Relaxed structures: Co2PdSn4

Biaxial strain was applied to Co2PdSn4 in the (0001) plane. Positive strain is tensile. Indices refer to the conventional cell of the ordered crystal (R-3m). The atoms and the rest of the lattice relaxed, so that the only stress is the imposed one.

Co2PdSn4 (R-3m), relaxed in r2SCAN+SOC:
{"group": "R-3m", "cell": {"a": 4.08, "c": 27.358}, "sites": [["Co", "6c", 0, 0, 0.0981], ["Pd", "3a", 0, 0, 0], ["Sn", "6c", 0, 0, 0.199], ["Sn", "6c", 0, 0, 0.386]]}

Co2PdSn4 (R-3m), relaxed in HSE03:
{"group": "R-3m", "cell": {"a": 4.045, "c": 27.632}, "sites": [["Co", "6c", 0, 0, 0.0981], ["Pd", "3a", 0, 0, 0], ["Sn", "6c", 0, 0, 0.1989], ["Sn", "6c", 0, 0, 0.3858]]}

Co2PdSn4 (R-3m), +0.75% biaxial strain in the (0001) plane, relaxed in r2SCAN:
{"group": "R-3m", "cell": {"a": 4.112, "c": 27.183}, "sites": [["Co", "6c", 0, 0, 0.0982], ["Pd", "3a", 0, 0, 0], ["Sn", "6c", 0, 0, 0.1991], ["Sn", "6c", 0, 0, 0.386]]}

Co2PdSn4 (R-3m), +0.75% biaxial strain in the (0001) plane, relaxed in PBEsol:
{"group": "R-3m", "cell": {"a": 4.09, "c": 27.02}, "sites": [["Co", "6c", 0, 0, 0.098], ["Pd", "3a", 0, 0, 0], ["Sn", "6c", 0, 0, 0.1993], ["Sn", "6c", 0, 0, 0.3855]]}

Co2PdSn4 (R-3m), +0.75% biaxial strain in the (0001) plane, relaxed in r2SCAN+SOC:
{"group": "R-3m", "cell": {"a": 4.111, "c": 27.178}, "sites": [["Co", "6c", 0, 0, 0.0982], ["Pd", "3a", 0, 0, 0], ["Sn", "6c", 0, 0, 0.199], ["Sn", "6c", 0, 0, 0.386]]}

Co2PdSn4 (R-3m), +0.75% biaxial strain in the (0001) plane, relaxed in HSE03:
{"group": "R-3m", "cell": {"a": 4.075, "c": 27.451}, "sites": [["Co", "6c", 0, 0, 0.0983], ["Pd", "3a", 0, 0, 0], ["Sn", "6c", 0, 0, 0.1989], ["Sn", "6c", 0, 0, 0.3858]]}

Co2PdSn4 (R-3m), +1.5% biaxial strain in the (0001) plane, relaxed in r2SCAN:
{"group": "R-3m", "cell": {"a": 4.142, "c": 27.012}, "sites": [["Co", "6c", 0, 0, 0.0983], ["Pd", "3a", 0, 0, 0], ["Sn", "6c", 0, 0, 0.1991], ["Sn", "6c", 0, 0, 0.3861]]}

Co2PdSn4 (R-3m), +1.5% biaxial strain in the (0001) plane, relaxed in PBEsol:
{"group": "R-3m", "cell": {"a": 4.12, "c": 26.84}, "sites": [["Co", "6c", 0, 0, 0.0982], ["Pd", "3a", 0, 0, 0], ["Sn", "6c", 0, 0, 0.1993], ["Sn", "6c", 0, 0, 0.3855]]}

Co2PdSn4 (R-3m), +1.5% biaxial strain in the (0001) plane, relaxed in r2SCAN+SOC:
{"group": "R-3m", "cell": {"a": 4.141, "c": 27.007}, "sites": [["Co", "6c", 0, 0, 0.0983], ["Pd", "3a", 0, 0, 0], ["Sn", "6c", 0, 0, 0.1991], ["Sn", "6c", 0, 0, 0.386]]}

Co2PdSn4 (R-3m), +1.5% biaxial strain in the (0001) plane, relaxed in HSE03:
{"group": "R-3m", "cell": {"a": 4.106, "c": 27.274}, "sites": [["Co", "6c", 0, 0, 0.0985], ["Pd", "3a", 0, 0, 0], ["Sn", "6c", 0, 0, 0.199], ["Sn", "6c", 0, 0, 0.3859]]}

Co2PdSn4 (R-3m), +2.25% biaxial strain in the (0001) plane, relaxed in r2SCAN:
{"group": "R-3m", "cell": {"a": 4.173, "c": 26.847}, "sites": [["Co", "6c", 0, 0, 0.0985], ["Pd", "3a", 0, 0, 0], ["Sn", "6c", 0, 0, 0.1992], ["Sn", "6c", 0, 0, 0.3861]]}

Co2PdSn4 (R-3m), +2.25% biaxial strain in the (0001) plane, relaxed in PBEsol:
{"group": "R-3m", "cell": {"a": 4.151, "c": 26.666}, "sites": [["Co", "6c", 0, 0, 0.0983], ["Pd", "3a", 0, 0, 0], ["Sn", "6c", 0, 0, 0.1995], ["Sn", "6c", 0, 0, 0.3855]]}

Co2PdSn4 (R-3m), +2.25% biaxial strain in the (0001) plane, relaxed in r2SCAN+SOC:
{"group": "R-3m", "cell": {"a": 4.172, "c": 26.842}, "sites": [["Co", "6c", 0, 0, 0.0985], ["Pd", "3a", 0, 0, 0], ["Sn", "6c", 0, 0, 0.1992], ["Sn", "6c", 0, 0, 0.3861]]}

Co2PdSn4 (R-3m), +2.25% biaxial strain in the (0001) plane, relaxed in HSE03:
{"group": "R-3m", "cell": {"a": 4.136, "c": 27.098}, "sites": [["Co", "6c", 0, 0, 0.0986], ["Pd", "3a", 0, 0, 0], ["Sn", "6c", 0, 0, 0.199], ["Sn", "6c", 0, 0, 0.3859]]}

Co2PdSn4 (R-3m), +2.25% biaxial strain in the (0001) plane, relaxed in HSE06:
{"group": "R-3m", "cell": {"a": 4.128, "c": 27.094}, "sites": [["Co", "6c", 0, 0, 0.0986], ["Pd", "3a", 0, 0, 0], ["Sn", "6c", 0, 0, 0.1989], ["Sn", "6c", 0, 0, 0.386]]}

Co2PdSn4 (R-3m), +2.25% biaxial strain in the (0001) plane, other dimensions held, relaxed in r2SCAN:
{"group": "R-3m", "cell": {"a": 4.173, "c": 27.363}, "sites": [["Co", "6c", 0, 0, 0.0983], ["Pd", "3a", 0, 0, 0], ["Sn", "6c", 0, 0, 0.1991], ["Sn", "6c", 0, 0, 0.3861]]}

Co2PdSn4 (R-3m), +2.25% biaxial strain in the (0001) plane, other dimensions held, relaxed in PBEsol:
{"group": "R-3m", "cell": {"a": 4.151, "c": 27.208}, "sites": [["Co", "6c", 0, 0, 0.0981], ["Pd", "3a", 0, 0, 0], ["Sn", "6c", 0, 0, 0.1994], ["Sn", "6c", 0, 0, 0.3855]]}

Co2PdSn4 (R-3m), +2.25% biaxial strain in the (0001) plane, other dimensions held, relaxed in r2SCAN+SOC:
{"group": "R-3m", "cell": {"a": 4.172, "c": 27.357}, "sites": [["Co", "6c", 0, 0, 0.0983], ["Pd", "3a", 0, 0, 0], ["Sn", "6c", 0, 0, 0.1991], ["Sn", "6c", 0, 0, 0.3861]]}

Co2PdSn4 (R-3m), +2.25% biaxial strain in the (0001) plane, other dimensions held, relaxed in HSE03:
{"group": "R-3m", "cell": {"a": 4.136, "c": 27.633}, "sites": [["Co", "6c", 0, 0, 0.0984], ["Pd", "3a", 0, 0, 0], ["Sn", "6c", 0, 0, 0.199], ["Sn", "6c", 0, 0, 0.3859]]}
